Relaxed structures: TaC

One point defect at a time was put into TaC: C vacancy; Ta vacancy; H interstitial. The perfect cell has 32 atoms. Its lattice was held, and the atoms relaxed.

A neutral Ta vacancy in TaC (Fm-3m), 32-atom cell, relaxed in r2SCAN (VASP):
{"group": "Im-3m", "cell": {"a": 8.935}, "sites": [["C", "8c", 0.25, 0.25, 0.25], ["C", "12d", 0, 0.25, 0.5], ["C", "12e", 0, 0, 0.2521], ["Ta", "6b", 0, 0, 0.5], ["Ta", "24h", 0, 0.2447, 0.2447]]}

A neutral H interstitial in TaC (Fm-3m), 32-atom cell, relaxed in r2SCAN (VASP):
{"group": "R3m", "cell": {"a": 12.636, "c": 7.738}, "sites": [["C", "3a", 0, 0, 0.4931], ["C", "9b", 0.0831, 0.1661, 0.1689], ["C", "9b", 0.1659, 0.0829, 0.8329], ["C", "9b", 0.1677, 0.3355, 0.8351], ["C", "18c", 0.0002, 0.2503, 0.5009], ["H", "3a", 0, 0, 0.6382], ["Ta", "3a", 0, 0, 0.9956], ["Ta", "9b", 0.0909, 0.1817, 0.6724], ["Ta", "9b", 0.1677, 0.3355, 0.336], ["Ta", "9b", 0.1709, 0.0855, 0.3284], ["Ta", "18c", 0.0016, 0.2509, 0.0033]]}
